Relaxed structures: MnGa4

In MnGa4, one Ga atom in 24 was replaced by Fe or Cu. All runs used one cell of 30 atoms, in which the atoms and the lattice relaxed.

Fe substituting for Ga in MnGa4 (R-3m), 1 in 24, spin-polarized, relaxed in PBEsol:
30
Lattice="-5.4963 0 5.4963 0 5.4963 -5.4963 -5.5132 -5.5132 -5.5132" pbc="T T T"
Ga -6.887 -1.391 -6.887
Ga -4.15 -1.381 -6.877
Ga -6.877 1.347 -6.877
Ga -4.055 1.442 -6.658
Mn -5.508 -5.508 -5.508
Mn -5.535 -0.039 -5.535
Ga -1.587 1.292 -4.205
Ga -4.205 3.91 -4.205
Ga -6.885 -4.138 -4.138
Ga -4.101 -4.101 -4.101
Ga -9.634 -1.389 -4.138
Ga -6.877 -1.381 -4.15
Ga -4.055 -1.161 -4.055
Ga -6.658 1.442 -4.055
Fe -4.118 1.379 -4.118
Ga -1.382 4.114 -4.107
Mn -8.27 -2.773 -2.773
Mn -2.745 -2.745 -2.745
Mn -2.728 2.769 -2.728
Ga -4.205 1.292 -1.587
Ga -9.634 -4.138 -1.389
Ga -6.889 -1.392 -1.392
Ga -4.134 -1.383 -1.383
Ga -1.372 -1.372 -1.372
Ga -6.88 1.362 -1.383
Ga -1.382 1.389 -1.382
Ga -4.107 4.114 -1.382
Mn -5.515 -0.019 -0.019
Ga -4.159 1.337 1.337
Ga -6.88 -1.383 1.362

Fe substituting for Ga in MnGa4 (R-3m), 1 in 24, spin-polarized, relaxed in r2SCAN (doubtful):
30
Lattice="-5.5496 0 5.5496 0 5.5496 -5.5496 -5.5892 -5.5892 -5.5892" pbc="T T T"
Ga -6.98 -1.431 -6.98
Ga -4.208 -1.418 -6.968
Ga -6.968 1.342 -6.968
Ga -4.133 1.416 -6.784
Mn -5.585 -5.585 -5.585
Mn -5.618 -0.069 -5.618
Ga -6.973 -4.199 -4.199
Ga -4.167 -4.167 -4.167
Ga -9.749 -1.423 -4.199
Ga -6.968 -1.418 -4.208
Ga -1.542 1.327 -4.222
Fe -4.17 1.379 -4.17
Ga -4.222 4.008 -4.222
Ga -4.133 -1.235 -4.133
Ga -6.784 1.416 -4.133
Ga -1.393 4.157 -4.147
Mn -8.366 -2.816 -2.816
Mn -2.788 -2.788 -2.788
Mn -2.756 2.794 -2.756
Ga -4.222 1.327 -1.542
Ga -9.749 -4.199 -1.423
Ga -6.968 -1.418 -1.418
Ga -4.18 -1.408 -1.408
Ga -1.393 -1.393 -1.393
Ga -6.957 1.37 -1.408
Ga -1.393 1.402 -1.393
Ga -4.147 4.157 -1.393
Mn -5.572 -0.023 -0.023
Ga -6.957 -1.408 1.37
Ga -4.186 1.363 1.363

Cu substituting for Ga in MnGa4 (R-3m), 1 in 24, spin-polarized, relaxed in PBEsol:
{"group": "P-3m1", "cell": {"a": 7.763, "c": 9.585}, "sites": [["Cu", "1a", 0, 0, 0], ["Ga", "1b", 0, 0, 0.5], ["Ga", "2d", "1/3", "2/3", 0.1676], ["Ga", "2d", "1/3", "2/3", 0.6705], ["Ga", "3e", 0, 0.5, 0], ["Ga", "3f", 0, 0.5, 0.5], ["Ga", "6i", 0.1602, 0.3204, 0.8469], ["Ga", "6i", 0.1662, 0.3324, 0.3327], ["Mn", "2c", 0, 0, 0.2564], ["Mn", "2d", "1/3", "2/3", 0.4178], ["Mn", "2d", "1/3", "2/3", 0.9178]]}

Cu substituting for Ga in MnGa4 (R-3m), 1 in 24, spin-polarized, relaxed in r2SCAN:
{"group": "P-3m1", "cell": {"a": 7.841, "c": 9.678}, "sites": [["Cu", "1a", 0, 0, 0], ["Ga", "1b", 0, 0, 0.5], ["Ga", "2d", "1/3", "2/3", 0.1677], ["Ga", "2d", "1/3", "2/3", 0.67], ["Ga", "3e", 0, 0.5, 0], ["Ga", "3f", 0, 0.5, 0.5], ["Ga", "6i", 0.1604, 0.3207, 0.8467], ["Ga", "6i", 0.1662, 0.3323, 0.3331], ["Mn", "2c", 0, 0, 0.2562], ["Mn", "2d", "1/3", "2/3", 0.4178], ["Mn", "2d", "1/3", "2/3", 0.9179]]}
